Relaxed structures: SnGeO4

In SnGeO4, every Ge atom was replaced by Si or Hf. Each began in the structure of SnGeO4, and the atoms and the lattice relaxed within its symmetry.

SnSiO4 (P-421m), held on the lattice of SnGeO4, relaxed in PBE (VASP):
{"group": "P-42_1m", "cell": {"a": 4.66, "c": 6.163}, "sites": [["O", "4e", 0.1787, 0.6787, 0.155], ["O", "4e", 0.1963, 0.6963, 0.5968], ["Si", "2c", 0, 0.5, 0.3874], ["Sn", "2c", 0, 0.5, 0.865]]}
